Relaxed structures: MoB

In MoB, one Mo atom in 14 was replaced by Mn or W. All runs used one cell of 28 atoms, in which the atoms and the lattice relaxed.

Mn substituting for Mo in MoB (C2/c), 1 in 14, spin-polarized, relaxed in r2SCAN (VASP):
28
Lattice="-6.3092 0 -3.0758 -4.732 -4.2265 3.076 -4.732 4.2265 3.076" pbc="T T T"
B -7.897 -0.519 -0.766
B -4.732 -0.524 -0.769
Mo -9.464 1.221 -0.79
Mo -6.319 1.22 -0.785
B -9.46 -3.732 0.776
Mo -9.463 -1.211 0.783
Mo -6.305 -1.228 0.763
Mo -3.16 -1.239 0.753
B -11.02 0.529 0.793
B -7.903 0.531 0.782
B -4.735 0.495 0.762
B -1.577 0.485 0.769
Mo -11.036 2.988 0.785
Mo -7.89 2.999 0.776
Mo -7.877 -3.007 2.324
Mo -4.732 -3.006 2.329
B -14.205 -0.513 2.305
B -11.034 -0.476 2.315
B -7.894 -0.476 2.299
B -4.723 -0.513 2.309
Mo -12.637 1.212 2.308
Mn -9.464 1.21 2.307
Mo -6.291 1.212 2.306
B -6.299 3.708 2.304
Mo -9.465 -1.211 3.831
Mo -6.309 -1.216 3.845
B -11.025 0.531 3.832
B -7.908 0.529 3.821

Mn substituting for Mo in MoB (C2/c), 1 in 14, spin-polarized, relaxed in PBEsol (VASP):
28
Lattice="-6.2588 0 -3.0611 -4.6948 -4.2017 3.0625 -4.6948 4.2017 3.0625" pbc="T T T"
B -7.834 -0.515 -0.763
B -4.694 -0.532 -0.765
Mo -9.39 1.218 -0.78
Mo -6.267 1.216 -0.775
Mo -3.142 -1.236 0.747
B -9.386 -3.704 0.775
Mo -9.39 -1.208 0.777
Mo -6.255 -1.225 0.756
B -10.922 0.536 0.796
B -7.851 0.533 0.786
B -4.697 0.497 0.758
B -1.565 0.488 0.766
Mo -10.942 2.966 0.785
Mo -7.829 2.977 0.776
Mo -7.816 -2.986 2.308
Mo -4.694 -2.983 2.313
B -14.09 -0.51 2.295
B -10.939 -0.474 2.306
B -7.839 -0.474 2.289
B -4.688 -0.51 2.3
Mo -12.536 1.212 2.301
Mn -9.389 1.155 2.298
Mo -6.242 1.212 2.294
B -6.249 3.686 2.296
Mo -9.388 -1.208 3.818
Mo -6.26 -1.203 3.828
B -10.927 0.533 3.809
B -7.856 0.536 3.799

W substituting for Mo in MoB (C2/c), 1 in 14, relaxed in r2SCAN (VASP):
28
Lattice="-6.305 0 -3.0856 -4.7294 -4.2477 3.0869 -4.7294 4.2477 3.0869" pbc="T T T"
B -7.882 -0.508 -0.769
B -4.729 -0.513 -0.771
Mo -9.457 1.225 -0.777
Mo -6.305 1.227 -0.774
B -9.458 -3.74 0.773
Mo -9.457 -1.226 0.776
Mo -6.304 -1.228 0.771
Mo -3.154 -1.231 0.768
B -11.033 0.511 0.774
B -7.882 0.514 0.773
B -4.73 0.508 0.772
B -1.576 0.507 0.772
Mo -11.034 3.017 0.777
Mo -7.883 3.02 0.774
Mo -7.882 -3.021 2.319
Mo -4.73 -3.022 2.322
B -14.19 -0.51 2.316
B -11.036 -0.508 2.315
B -7.881 -0.508 2.317
B -4.727 -0.51 2.315
Mo -12.614 1.226 2.314
W -9.458 1.234 2.316
Mo -6.303 1.226 2.318
B -6.305 3.739 2.314
Mo -9.459 -1.226 3.856
Mo -6.306 -1.228 3.859
B -11.034 0.514 3.858
B -7.884 0.511 3.858

W substituting for Mo in MoB (C2/c), 1 in 14, relaxed in PBEsol (VASP):
28
Lattice="-6.2718 0 -3.0707 -4.7042 -4.231 3.0714 -4.7042 4.231 3.0714" pbc="T T T"
B -7.841 -0.509 -0.766
B -4.704 -0.511 -0.767
Mo -9.408 1.223 -0.773
Mo -6.272 1.224 -0.771
B -9.408 -3.722 0.768
Mo -9.407 -1.224 0.771
Mo -6.271 -1.225 0.767
Mo -3.137 -1.227 0.764
B -10.976 0.511 0.769
B -7.839 0.514 0.768
B -4.705 0.509 0.768
B -1.568 0.508 0.768
Mo -10.975 3.004 0.772
Mo -7.841 3.006 0.769
Mo -7.84 -3.007 2.307
Mo -4.705 -3.008 2.309
B -14.114 -0.511 2.304
B -10.978 -0.51 2.303
B -7.839 -0.51 2.305
B -4.702 -0.511 2.304
Mo -12.547 1.223 2.301
W -9.408 1.232 2.304
Mo -6.27 1.223 2.306
B -6.271 3.722 2.303
Mo -9.409 -1.224 3.837
Mo -6.272 -1.226 3.839
B -10.977 0.514 3.84
B -7.84 0.511 3.839
